Relaxed structures: Cd2SSe

In Cd2SSe, one Cd atom in 16 (next to 1 S and 3 Se) was replaced by Zn or Ga. All runs used one cell of 32 atoms, in which the atoms and the lattice relaxed.

Zn substituting for Cd (next to 1 S and 3 Se) in Cd2SSe (P3m1), 1 in 16, relaxed in PBEsol (VASP):
{"group": "P3m1", "cell": {"a": 8.395, "c": 13.686}, "sites": [["Cd", "1a", 0, 0, 0.7392], ["Cd", "1b", "1/3", "2/3", 0.5008], ["Cd", "1b", "1/3", "2/3", 0.9965], ["Cd", "3d", 0.0003, 0.5001, 0.2593], ["Cd", "3d", 0.3302, 0.1651, 0.0051], ["Cd", "3d", 0.3305, 0.1652, 0.4965], ["Cd", "3d", 0.501, 0.0019, 0.7397], ["S", "1a", 0, 0, 0.4324], ["S", "1b", "1/3", "2/3", 0.6858], ["S", "3d", 0.0008, 0.5004, 0.4438], ["S", "3d", 0.3324, 0.1662, 0.6818], ["Se", "1a", 0, 0, 0.9314], ["Se", "1b", "1/3", "2/3", 0.1888], ["Se", "3d", 0.3161, 0.1581, 0.1976], ["Se", "3d", 0.5021, 0.0042, 0.9329], ["Zn", "1a", 0, 0, 0.2618]]}

Ga substituting for Cd (next to 1 S and 3 Se) in Cd2SSe (P3m1), 1 in 16, relaxed in PBEsol (VASP):
{"group": "P3m1", "cell": {"a": 8.428, "c": 13.756}, "sites": [["Cd", "1a", 0, 0, 0.7384], ["Cd", "1b", "1/3", "2/3", 0.5037], ["Cd", "1b", "1/3", "2/3", 0.9948], ["Cd", "3d", 0.0046, 0.5023, 0.262], ["Cd", "3d", 0.3306, 0.1653, 0.0023], ["Cd", "3d", 0.3335, 0.1667, 0.498], ["Cd", "3d", 0.501, 0.0021, 0.7392], ["Ga", "1a", 0, 0, 0.2595], ["S", "1a", 0, 0, 0.4309], ["S", "1b", "1/3", "2/3", 0.6872], ["S", "3d", 0.0018, 0.5009, 0.4446], ["S", "3d", 0.3321, 0.1661, 0.6819], ["Se", "1a", 0, 0, 0.9311], ["Se", "1b", "1/3", "2/3", 0.1877], ["Se", "3d", 0.3185, 0.1593, 0.1972], ["Se", "3d", 0.5019, 0.0038, 0.9327]]}
